Relaxed structures: Hf2ZrSe6

One point defect at a time was put into Hf2ZrSe6: Hf vacancy; Zr interstitial. The perfect cell has 36 atoms. Its lattice was held, and the atoms relaxed.

Hf2ZrSe6 (R-3), relaxed in PBE+D3(BJ):
{"group": "R-3", "cell": {"a": 6.449, "c": 18.213}, "sites": [["Hf", "6c", 0, 0, 0.3333], ["Se", "18f", 0.0001, 0.3355, 0.9126], ["Zr", "3a", 0, 0, 0]]}

A neutral Hf vacancy in Hf2ZrSe6 (R-3), 36-atom cell, spin-polarized, relaxed in PBE+D3(BJ):
{"group": "R3", "cell": {"a": 12.899, "c": 18.213}, "sites": [["Hf", "3a", 0, 0, 0.667], ["Hf", "9b", 0.0004, 0.5002, "1/3"], ["Hf", "9b", 0.1683, 0.3377, 0.9998], ["Se", "9b", 0.0004, 0.3352, 0.2451], ["Se", "9b", 0.002, 0.8353, 0.5793], ["Se", "9b", 0.002, 0.1669, 0.7542], ["Se", "9b", 0.0031, 0.6669, 0.755], ["Se", "9b", 0.1658, 0.6684, 0.9152], ["Se", "9b", 0.166, 0.4978, 0.0846], ["Se", "9b", 0.1665, 0.6679, 0.579], ["Se", "9b", 0.1667, 0.4988, 0.7542], ["Zr", "3a", 0, 0, 0.9997], ["Zr", "9b", 0.0064, 0.5037, 0.0003]]}

A neutral Zr interstitial in Hf2ZrSe6 (R-3), 36-atom cell, relaxed in PBE+D3(BJ):
{"group": "R3", "cell": {"a": 12.899, "c": 18.213}, "sites": [["Hf", "3a", 0, 0, 0.1627], ["Hf", "3a", 0, 0, 0.8335], ["Hf", "9b", 0.163, 0.3378, 0.5039], ["Hf", "9b", 0.1667, 0.334, 0.1668], ["Se", "9b", 0.0001, 0.6687, 0.5868], ["Se", "9b", 0.0012, 0.3338, 0.0797], ["Se", "9b", 0.0029, 0.8276, 0.4127], ["Se", "9b", 0.003, 0.835, 0.0777], ["Se", "9b", 0.0035, 0.1668, 0.922], ["Se", "9b", 0.1622, 0.4935, 0.9204], ["Se", "9b", 0.1651, 0.4974, 0.2561], ["Se", "9b", 0.1678, 0.1619, 0.7446], ["Zr", "3a", 0, 0, 0.3341], ["Zr", "3a", 0, 0, 0.5037], ["Zr", "9b", 0.0047, 0.5085, 0.4959]]}
